Relaxed structures: Ta4Mo3

In Ta4Mo3, one Ta atom in 20 (14-fold site) was replaced by Zr or Hf. All runs used one cell of 35 atoms, in which the atoms and the lattice relaxed.

Zr substituting for Ta (14-fold site) in Ta4Mo3 (I4/mmm), 1 in 20, relaxed in r2SCAN:
{"group": "I4", "cell": {"a": 7.223, "c": 22.69}, "sites": [["Mo", "2a", 0, 0, 0.258], ["Mo", "2a", 0, 0, 0.3999], ["Mo", "2a", 0, 0, 0.5423], ["Mo", "8c", 0.0998, 0.7001, 0.758], ["Mo", "8c", 0.0999, 0.7, 0.8999], ["Mo", "8c", 0.1016, 0.697, 0.0413], ["Ta", "2a", 0, 0, 0.6892], ["Ta", "2a", 0, 0, 0.8294], ["Ta", "2a", 0, 0, 0.97], ["Ta", "8c", 0.0987, 0.7007, 0.611], ["Ta", "8c", 0.0996, 0.7, 0.4705], ["Ta", "8c", 0.1002, 0.7001, 0.3294], ["Ta", "8c", 0.1013, 0.697, 0.19], ["Zr", "2a", 0, 0, 0.1108]]}

Zr substituting for Ta (14-fold site) in Ta4Mo3 (I4/mmm), 1 in 20, relaxed in PBEsol:
{"group": "I4", "cell": {"a": 7.173, "c": 22.535}, "sites": [["Mo", "2a", 0, 0, 0.2581], ["Mo", "2a", 0, 0, 0.4], ["Mo", "2a", 0, 0, 0.5423], ["Mo", "8c", 0.0998, 0.7, 0.7579], ["Mo", "8c", 0.1, 0.6999, 0.8999], ["Mo", "8c", 0.1014, 0.6973, 0.0414], ["Ta", "2a", 0, 0, 0.6889], ["Ta", "2a", 0, 0, 0.8294], ["Ta", "2a", 0, 0, 0.97], ["Ta", "8c", 0.0987, 0.7006, 0.6112], ["Ta", "8c", 0.0997, 0.7, 0.4705], ["Ta", "8c", 0.1002, 0.7, 0.3294], ["Ta", "8c", 0.1011, 0.6974, 0.1896], ["Zr", "2a", 0, 0, 0.1111]]}

Hf substituting for Ta (14-fold site) in Ta4Mo3 (I4/mmm), 1 in 20, relaxed in r2SCAN:
{"group": "I4", "cell": {"a": 7.223, "c": 22.677}, "sites": [["Hf", "2a", 0, 0, 0.1109], ["Mo", "2a", 0, 0, 0.2575], ["Mo", "2a", 0, 0, 0.3998], ["Mo", "2a", 0, 0, 0.5424], ["Mo", "8c", 0.0998, 0.7001, 0.8999], ["Mo", "8c", 0.0999, 0.7001, 0.758], ["Mo", "8c", 0.1016, 0.6968, 0.0414], ["Ta", "2a", 0, 0, 0.689], ["Ta", "2a", 0, 0, 0.8295], ["Ta", "2a", 0, 0, 0.9706], ["Ta", "8c", 0.0999, 0.7, 0.4705], ["Ta", "8c", 0.1003, 0.7002, 0.3294], ["Ta", "8c", 0.1005, 0.7003, 0.6109], ["Ta", "8c", 0.1012, 0.6969, 0.19]]}

Hf substituting for Ta (14-fold site) in Ta4Mo3 (I4/mmm), 1 in 20, relaxed in PBEsol:
{"group": "I4", "cell": {"a": 7.172, "c": 22.528}, "sites": [["Hf", "2a", 0, 0, 0.1111], ["Mo", "2a", 0, 0, 0.2578], ["Mo", "2a", 0, 0, 0.3999], ["Mo", "2a", 0, 0, 0.5424], ["Mo", "8c", 0.0999, 0.7001, 0.7579], ["Mo", "8c", 0.0999, 0.7001, 0.8999], ["Mo", "8c", 0.1014, 0.6971, 0.0415], ["Ta", "2a", 0, 0, 0.6888], ["Ta", "2a", 0, 0, 0.8294], ["Ta", "2a", 0, 0, 0.9705], ["Ta", "8c", 0.0998, 0.7, 0.4705], ["Ta", "8c", 0.1002, 0.7002, 0.6112], ["Ta", "8c", 0.1002, 0.7001, 0.3294], ["Ta", "8c", 0.1011, 0.6972, 0.1896]]}
